Relaxed structures: Ni2Si

In Ni2Si, every Ni atom was replaced by Cu, Pd or Pt. Each began in the structure of Ni2Si, and the atoms and the lattice relaxed within its symmetry.

Ni2Si (P4/nmm), relaxed in r2SCAN+SOC:
{"group": "P4/nmm", "origin": 2, "cell": {"a": 3.404, "c": 5.819}, "sites": [["Ni", "2a", 0.25, 0.75, 0], ["Ni", "2c", 0.25, 0.25, 0.6405], ["Si", "2c", 0.25, 0.25, 0.2606]]}

Cu2Si (P4/nmm), relaxed in PBEsol:
{"group": "P4/nmm", "origin": 2, "cell": {"a": 3.591, "c": 5.812}, "sites": [["Cu", "2a", 0.25, 0.75, 0], ["Cu", "2c", 0.25, 0.25, 0.6906], ["Si", "2c", 0.25, 0.25, 0.2925]]}

Cu2Si (P4/nmm), relaxed in r2SCAN+SOC:
{"group": "P4/nmm", "origin": 2, "cell": {"a": 3.611, "c": 5.822}, "sites": [["Cu", "2a", 0.25, 0.75, 0], ["Cu", "2c", 0.25, 0.25, 0.689], ["Si", "2c", 0.25, 0.25, 0.2896]]}

Pd2Si (P4/nmm), relaxed in r2SCAN+SOC:
{"group": "P4/nmm", "origin": 2, "cell": {"a": 3.754, "c": 6.213}, "sites": [["Pd", "2a", 0.25, 0.75, 0], ["Pd", "2c", 0.25, 0.25, 0.6252], ["Si", "2c", 0.25, 0.25, 0.2537]]}

Pt2Si (P4/nmm), unstable to distortion according to a learned potential, relaxed in r2SCAN:
{"group": "P4/nmm", "origin": 2, "cell": {"a": 3.807, "c": 6.223}, "sites": [["Pt", "2a", 0.25, 0.75, 0], ["Pt", "2c", 0.25, 0.25, 0.6162], ["Si", "2c", 0.25, 0.25, 0.2524]]}

Pt2Si (P4/nmm), unstable to distortion according to a learned potential, relaxed in PBEsol:
{"group": "P4/nmm", "origin": 2, "cell": {"a": 3.779, "c": 6.22}, "sites": [["Pt", "2a", 0.25, 0.75, 0], ["Pt", "2c", 0.25, 0.25, 0.6205], ["Si", "2c", 0.25, 0.25, 0.2554]]}

Pt2Si (P4/nmm), unstable to distortion according to a learned potential, relaxed in r2SCAN+SOC:
{"group": "P4/nmm", "origin": 2, "cell": {"a": 3.805, "c": 6.218}, "sites": [["Pt", "2a", 0.25, 0.75, 0], ["Pt", "2c", 0.25, 0.25, 0.6168], ["Si", "2c", 0.25, 0.25, 0.2527]]}

Cu2Si (P4/nmm), held on the lattice of Ni2Si, relaxed in r2SCAN:
{"group": "P4/nmm", "origin": 2, "cell": {"a": 3.404, "c": 5.817}, "sites": [["Cu", "2a", 0.25, 0.75, 0], ["Cu", "2c", 0.25, 0.25, 0.6864], ["Si", "2c", 0.25, 0.25, 0.2978]]}

Cu2Si (P4/nmm), held on the lattice of Ni2Si, relaxed in PBEsol:
{"group": "P4/nmm", "origin": 2, "cell": {"a": 3.393, "c": 5.817}, "sites": [["Cu", "2a", 0.25, 0.75, 0], ["Cu", "2c", 0.25, 0.25, 0.688], ["Si", "2c", 0.25, 0.25, 0.3001]]}

Cu2Si (P4/nmm), held on the lattice of Ni2Si, relaxed in r2SCAN+SOC:
{"group": "P4/nmm", "origin": 2, "cell": {"a": 3.404, "c": 5.819}, "sites": [["Cu", "2a", 0.25, 0.75, 0], ["Cu", "2c", 0.25, 0.25, 0.6863], ["Si", "2c", 0.25, 0.25, 0.2977]]}
